Relaxed structures: MoGaAs

The amount of Pb in MoGaAs was varied, by putting it in place of one Mo atom in cells of 27 and 15 atoms. In each cell the atoms and the lattice relaxed.

MoGaAs (I4mm), relaxed in r2SCAN (VASP):
{"group": "I4mm", "cell": {"a": 3.303, "c": 8.354}, "sites": [["As", "2a", 0, 0, 0.3441], ["Ga", "2a", 0, 0, 0.6649], ["Mo", "2a", 0, 0, 0.9909]]}

Pb substituting for Mo in MoGaAs (I4mm), 11.1% Pb, relaxed in PBEsol (GPAW):
{"group": "I4mm", "cell": {"a": 10.019, "c": 8.481}, "sites": [["As", "2a", 0, 0, 0.3597], ["As", "8c", 0.1763, 0.1763, 0.8382], ["As", "8d", 0, 0.3317, 0.3423], ["Ga", "2a", 0, 0, 0.6632], ["Ga", "8c", 0.1753, 0.1753, 0.1661], ["Ga", "8d", 0, 0.3345, 0.6642], ["Mo", "8c", 0.1663, 0.1663, 0.4929], ["Mo", "8d", 0, 0.3396, 0.9893], ["Pb", "2a", 0, 0, 0.0049]]}

Pb substituting for Mo in MoGaAs (I4mm), 20% Pb, relaxed in PBEsol (GPAW):
{"group": "I4", "cell": {"a": 7.62, "c": 8.493}, "sites": [["As", "2a", 0, 0, 0.3574], ["As", "8c", 0.1152, 0.6766, 0.8338], ["Ga", "2a", 0, 0, 0.6616], ["Ga", "8c", 0.1121, 0.6812, 0.1679], ["Mo", "8c", 0.0977, 0.7062, 0.4943], ["Pb", "2a", 0, 0, 0.9969]]}

Pb substituting for Mo in MoGaAs (I4mm), 20% Pb, relaxed in r2SCAN (VASP):
{"group": "I4", "cell": {"a": 7.701, "c": 8.494}, "sites": [["As", "2a", 0, 0, 0.3597], ["As", "8c", 0.1176, 0.675, 0.833], ["Ga", "2a", 0, 0, 0.6602], ["Ga", "8c", 0.1133, 0.6787, 0.1689], ["Mo", "8c", 0.0968, 0.7078, 0.4944], ["Pb", "2a", 0, 0, 0.9954]]}
